Relaxed structures: Ta5N6

In Ta5N6, every N atom was replaced by C, P or As. Each began in the structure of Ta5N6, and the atoms and the lattice relaxed within its symmetry.

Ta5C6 (P63/mcm), relaxed in PBE (VASP):
{"group": "P6_3/mcm", "cell": {"a": 5.483, "c": 10.123}, "sites": [["C", "12k", 0, 0.3428, 0.6261], ["Ta", "4d", "1/3", "2/3", 0], ["Ta", "6g", 0, 0.3193, 0.25]]}

Ta5P6 (P63/mcm), unstable to distortion according to a learned potential, relaxed in PBE (VASP):
{"group": "P6_3/mcm", "cell": {"a": 6.043, "c": 11.757}, "sites": [["P", "12k", 0, 0.3131, 0.6191], ["Ta", "4d", "1/3", "2/3", 0], ["Ta", "6g", 0, 0.3424, 0.25]]}

Ta5As6 (P63/mcm), unstable to distortion according to a learned potential, relaxed in PBE (VASP):
{"group": "P6_3/mcm", "cell": {"a": 6.236, "c": 12.309}, "sites": [["As", "12k", 0, 0.3084, 0.6178], ["Ta", "4d", "1/3", "2/3", 0], ["Ta", "6g", 0, 0.346, 0.25]]}

Ta5C6 (P63/mcm), held on the lattice of Ta5N6, relaxed in PBE (VASP):
{"group": "P6_3/mcm", "cell": {"a": 5.218, "c": 10.451}, "sites": [["C", "12k", 0, 0.3352, 0.6248], ["Ta", "4d", "1/3", "2/3", 0], ["Ta", "6g", 0, 0.3239, 0.25]]}
